Relaxed structures: MgEr2

Films of MgEr2 with (001) faces were cut to different thicknesses. Each has the bulk's composition, and bare surfaces. The in-plane lattice was held at the bulk's, and all atoms relaxed.

MgEr2 (I4/mmm), spin-polarized, relaxed in PBEsol (VASP):
{"group": "I4/mmm", "cell": {"a": 3.625, "c": 13.168}, "sites": [["Er", "4e", 0, 0, 0.3457], ["Mg", "2a", 0, 0, 0]]}

MgEr2 (I4/mmm), spin-polarized, relaxed in PBEsol+U (our DFT code):
{"group": "I4/mmm", "cell": {"a": 3.8, "c": 13.63}, "sites": [["Er", "4e", 0, 0, 0.3501], ["Mg", "2a", 0, 0, 0]]}

MgEr2 (I4/mmm), spin-polarized, relaxed in r2SCAN (VASP) (doubtful):
{"group": "I4/mmm", "cell": {"a": 3.629, "c": 13.112}, "sites": [["Er", "4e", 0, 0, 0.3409], ["Mg", "2a", 0, 0, 0]]}

The (001) surface of MgEr2 (I4/mmm), 6.6 Å film, spin-polarized, relaxed in PBEsol (VASP):
3
Lattice="3.6255 0 0 0 3.6255 0 0 0 17.0707" pbc="T T F"
Er 0 0 6.512
Mg 1.813 1.813 8.535
Er 0 0 10.559

The (001) surface of MgEr2 (I4/mmm), 6.6 Å film, spin-polarized, relaxed in PBEsol+U (our DFT code) (doubtful):
3
Lattice="3.7964 0 0 0 3.7964 0 0 0 17.0707" pbc="T T F"
Er 0 0 6.736
Mg 1.898 1.898 8.535
Er 0 0 10.335
